Crystal record: Ag2AlBSe4 (I-4)

The starting structure is a calculated one from the Alexandria database (agm004786301).

VASP relaxed the cell in HSE06, with PBE PAW potentials (B, Al, Se, Ag), a 520 eV cutoff, Gaussian smearing of 0.02 eV, 25% exact exchange screened at 0.2 1/Å, and energies, forces and stresses corrected to twice the k-points along each axis by r2SCAN's change. A copy was also relaxed with r2SCAN (VASP).

Computing times, on virtual CPUs of a shared Intel Xeon server
Method | k-points | One run
HSE06 (VASP) | 3×3×3 | not given
r2SCAN (VASP) | 6×6×6 | not given
r2SCAN+D3(BJ) (GPAW) | 6×6×6 | 4.5 min on 4 CPUs
r2SCAN-L (VASP) | 6×6×6 | not given
PBE0 (VASP) | 3×3×3 | not given
One run is the wall time to compute the 8-atom cell from scratch, at fixed geometry with those k-points, plus any analysis of its bands, orbitals and charges, which differs between methods. Semilocal runs correct the energies, forces and stresses of HSE06 (VASP) and PBE0 (VASP) for a coarse k-mesh, and a single run's time leaves them out.

The HSE06 k-mesh is coarse, which can put its gap about 0.05 eV off.

Property | Method and value
Band gap (eV) | HSE06 gives 2.38, r2SCAN gives 1.79
Formation energy (eV/atom) | HSE06 gives −0.459, r2SCAN gives −0.427
Volume per atom (Å³) | HSE06 gives 21.87, r2SCAN gives 21.81
Harmonic-mean electron mass (m_e) | HSE06 gives 0.163, r2SCAN gives 0.157

In HSE06 the conduction edge is mainly Se s and Ag s. Local-orbital vdW-DF2 in the program SIESTA disagrees on the volume per atom, giving 24.39 Å³. PBE0 typically makes a semiconductor's gap 0.5 eV too wide. The hybrid PBE0 in the program VASP disagrees on the band gap, giving 3.05 eV.

At 0 K, the machine-learned potential SevenNet-l3i5 finds no imaginary vibration in a supercell of 64 atoms.

The crystal is tetragonal (I-4). Its primitive cell in JSON:
{"lattice_angstrom": [[-2.9344, 2.9344, 5.0795], [2.9344, -2.9344, 5.0795], [2.9344, 2.9344, -5.0795]], "species": ["B", "Al", "Se", "Se", "Se", "Se", "Ag", "Ag"], "fractional": [[0.75, 0.25, 0.5], [0.5, 0.5, 0.0], [0.446, 0.9131, 0.0887], [0.0869, 0.1756, 0.5329], [0.8244, 0.3573, 0.9113], [0.6427, 0.554, 0.4671], [0.0, 0.0, 0.0], [0.25, 0.75, 0.5]]}